Relaxed structures: SrScAgSSe2

One point defect at a time was put into SrScAgSSe2: Sc vacancy; Se-on-Ag antisite. The perfect cell has 36 atoms. Its lattice was held, and the atoms relaxed.

SrScAgSSe2 (Cmcm), relaxed in PBEsol:
{"group": "Cmcm", "cell": {"a": 3.995, "b": 13.257, "c": 9.997}, "sites": [["Ag", "4c", 0, 0.4724, 0.25], ["S", "4c", 0, 0.0809, 0.25], ["Sc", "4a", 0, 0, 0], ["Se", "8f", 0, 0.3597, 0.044], ["Sr", "4c", 0, 0.2546, 0.75]]}

A neutral Sc vacancy in SrScAgSSe2 (Cmcm), 36-atom cell, relaxed in PBEsol:
35
Lattice="5.9928 -6.6286 0 -5.9928 -6.6286 0 0 0 -9.9968" pbc="T T T"
Sc -1.974 -6.678 -9.978
Sc 1.918 -6.719 -9.985
Se 3.657 -8.797 -9.555
Se -3.755 -8.669 -9.555
Se -0.044 -8.553 -9.525
Ag 4.519 -6.813 -8.244
Ag -4.395 -6.857 -7.961
Sr 0.002 -3.463 -7.605
Ag -0.044 -7.029 -7.468
S -2.094 -5.673 -7.477
S 2.01 -5.681 -7.479
Sr -2.054 -9.972 -7.376
Sr 1.986 -9.971 -7.335
S -0.009 -11.954 -7.077
Se 4.062 -8.223 -5.862
Se -4.003 -8.368 -5.591
Se -0.011 -8.475 -5.359
Sc -2.019 -6.631 -5.002
Sc 1.989 -6.57 -5.021
Sc -5.963 -6.619 -4.893
Se -0.015 -4.738 -4.607
Se -3.954 -4.777 -4.417
Se 3.94 -4.75 -4.402
S 2.004 -7.697 -2.569
Ag 0.003 -6.263 -2.552
Sr -1.965 -3.231 -2.588
Sr 1.966 -3.193 -2.559
S -0.017 -1.127 -2.647
S -2.02 -7.664 -2.497
Sr 0.016 -9.908 -2.382
Ag -4.105 -6.279 -2.26
Ag 4.046 -6.274 -2.334
Se 0.047 -4.8 -0.467
Se -3.716 -4.574 -0.371
Se 4 -5.018 -0.155

A neutral Se-on-Ag antisite in SrScAgSSe2 (Cmcm), 36-atom cell, spin-polarized, relaxed in PBEsol:
36
Lattice="5.9928 -6.6286 0 -5.9928 -6.6286 0 0 0 -9.9968" pbc="T T T"
Sc 1.989 -6.566 -9.894
Sc -0.04 -13.153 -9.764
Sc -1.943 -6.376 -9.644
Se 0.054 -8.381 -9.439
Se 3.998 -8.424 -9.449
Se -4.08 -8.037 -8.536
S 0.057 -12.182 -7.357
Sr 1.968 -9.945 -7.444
Ag -0.089 -6.906 -7.358
Ag 4.014 -6.937 -7.372
S -2.103 -5.469 -7.366
S 1.972 -5.529 -7.402
Sr -1.954 -10.035 -7.335
Sr -0.092 -3.403 -7.331
Se -4.133 -8.291 -5.616
Se 0.077 -8.531 -5.417
Se 3.941 -8.479 -5.334
Sc -2.156 -6.508 -5.064
Sc 1.951 -6.679 -4.926
Sc 5.931 -6.599 -4.908
Se -0.133 -4.845 -4.494
Se 3.963 -4.776 -4.513
Se -4.051 -4.764 -4.324
S -1.952 -7.974 -3.097
Sr 1.813 -3.286 -2.967
S 1.894 -7.578 -2.407
Ag 3.933 -6.184 -2.386
Sr -2.045 -3.122 -2.373
S -0.026 -0.963 -2.418
Sr 0.007 -9.932 -2.343
Ag -3.735 -6.391 -2.314
Ag -0.355 -6.315 -2.308
Se -3.133 -8.444 -0.673
Se -3.999 -4.715 -0.362
Se 0.047 -4.66 -0.415
Se 4.031 -4.763 -0.272
